Relaxed structures: La3BiSe2

Hydrostatic pressure was applied to La3BiSe2. The atoms and the lattice relaxed at each pressure.

La3BiSe2 (P-3m1), relaxed in PBEsol (VASP):
{"group": "P-3m1", "cell": {"a": 4.392, "c": 10.69}, "sites": [["Bi", "1b", 0, 0, 0.5], ["La", "1a", 0, 0, 0], ["La", "2d", "1/3", "2/3", 0.3141], ["Se", "2d", "1/3", "2/3", 0.8424]]}

La3BiSe2 (P-3m1), relaxed in vdW-DF2 (VASP):
{"group": "P-3m1", "cell": {"a": 4.588, "c": 11.153}, "sites": [["Bi", "1b", 0, 0, 0.5], ["La", "1a", 0, 0, 0], ["La", "2d", "1/3", "2/3", 0.317], ["Se", "2d", "1/3", "2/3", 0.8422]]}

La3BiSe2 (P-3m1), at 0.5 GPa, relaxed in r2SCAN (VASP):
{"group": "P-3m1", "cell": {"a": 4.446, "c": 10.811}, "sites": [["Bi", "1b", 0, 0, 0.5], ["La", "1a", 0, 0, 0], ["La", "2d", "1/3", "2/3", 0.316], ["Se", "2d", "1/3", "2/3", 0.8423]]}

La3BiSe2 (P-3m1), at 0.5 GPa, relaxed in PBEsol (VASP):
{"group": "P-3m1", "cell": {"a": 4.382, "c": 10.663}, "sites": [["Bi", "1b", 0, 0, 0.5], ["La", "1a", 0, 0, 0], ["La", "2d", "1/3", "2/3", 0.314], ["Se", "2d", "1/3", "2/3", 0.8424]]}

La3BiSe2 (P-3m1), at 0.5 GPa, relaxed in vdW-DF2 (VASP):
{"group": "P-3m1", "cell": {"a": 4.573, "c": 11.116}, "sites": [["Bi", "1b", 0, 0, 0.5], ["La", "1a", 0, 0, 0], ["La", "2d", "1/3", "2/3", 0.3167], ["Se", "2d", "1/3", "2/3", 0.8422]]}

La3BiSe2 (P-3m1), at 1 GPa, relaxed in r2SCAN (VASP):
{"group": "P-3m1", "cell": {"a": 4.435, "c": 10.784}, "sites": [["Bi", "1b", 0, 0, 0.5], ["La", "1a", 0, 0, 0], ["La", "2d", "1/3", "2/3", 0.3159], ["Se", "2d", "1/3", "2/3", 0.8423]]}

La3BiSe2 (P-3m1), at 1 GPa, relaxed in PBEsol (VASP):
{"group": "P-3m1", "cell": {"a": 4.372, "c": 10.638}, "sites": [["Bi", "1b", 0, 0, 0.5], ["La", "1a", 0, 0, 0], ["La", "2d", "1/3", "2/3", 0.3139], ["Se", "2d", "1/3", "2/3", 0.8424]]}

La3BiSe2 (P-3m1), at 1 GPa, relaxed in vdW-DF2 (VASP):
{"group": "P-3m1", "cell": {"a": 4.559, "c": 11.082}, "sites": [["Bi", "1b", 0, 0, 0.5], ["La", "1a", 0, 0, 0], ["La", "2d", "1/3", "2/3", 0.3166], ["Se", "2d", "1/3", "2/3", 0.8422]]}

La3BiSe2 (P-3m1), at 1.5 GPa, relaxed in r2SCAN (VASP):
{"group": "P-3m1", "cell": {"a": 4.425, "c": 10.757}, "sites": [["Bi", "1b", 0, 0, 0.5], ["La", "1a", 0, 0, 0], ["La", "2d", "1/3", "2/3", 0.3158], ["Se", "2d", "1/3", "2/3", 0.8423]]}

La3BiSe2 (P-3m1), at 1.5 GPa, relaxed in PBEsol (VASP):
{"group": "P-3m1", "cell": {"a": 4.363, "c": 10.612}, "sites": [["Bi", "1b", 0, 0, 0.5], ["La", "1a", 0, 0, 0], ["La", "2d", "1/3", "2/3", 0.3139], ["Se", "2d", "1/3", "2/3", 0.8424]]}

La3BiSe2 (P-3m1), at 1.5 GPa, relaxed in vdW-DF2 (VASP):
{"group": "P-3m1", "cell": {"a": 4.546, "c": 11.048}, "sites": [["Bi", "1b", 0, 0, 0.5], ["La", "1a", 0, 0, 0], ["La", "2d", "1/3", "2/3", 0.3165], ["Se", "2d", "1/3", "2/3", 0.8422]]}
